Tetragonal ZnGe2O3 from first principles

ZnGe2O3 was modelled from MgSn2O3 (P4/nmm; itself made from SnO by substitution) by replacing Mg by Zn, then replacing Sn by Ge.

The geometry is from rev-vdW-DF2 (VASP, 520 eV cutoff) under symmetry constraints.

Computing times, on virtual CPUs of a shared server
Method | k-points | One run
rev-vdW-DF2 (VASP) | 8×8×2 | 2.4 min on 6 CPUs
One run is the wall time to compute the 12-atom cell from scratch, at fixed geometry with those k-points, plus any analysis of its bands, orbitals and charges, which differs between methods.

A machine-learned potential finds that this structure, once disturbed, distorts and gains at least 99 meV per atom. The density of states is a broadened average over interpolated bands, and can be 20% or more from the value at the Fermi level itself.

The crystal is tetragonal (P4/nmm). Its primitive cell in POSCAR format:
ZnGe2O3
1.0
3.761 0 0
0 3.761 0
0 0 12.5753
O Zn Ge
6 2 4
Direct
0.5 0.5 0.8285
0 0 0.8285
0.5 0.5 0.1715
0 0 0.1715
0.5 0.5 0.5
0 0 0.5
0.5 0 0.5497
0 0.5 0.4503
0 0.5 0.9076
0.5 0 0.0924
0 0.5 0.246
0.5 0 0.754

Formation energy (eV/atom): rev-vdW-DF2 gives −1.174
Volume per atom (Å³): rev-vdW-DF2 gives 14.82
Density of states within 0.4 eV of E_F (states/eV per atom): rev-vdW-DF2 gives 0.11

It has no band gap in rev-vdW-DF2, and the states at the Fermi level are mainly O p and Zn d.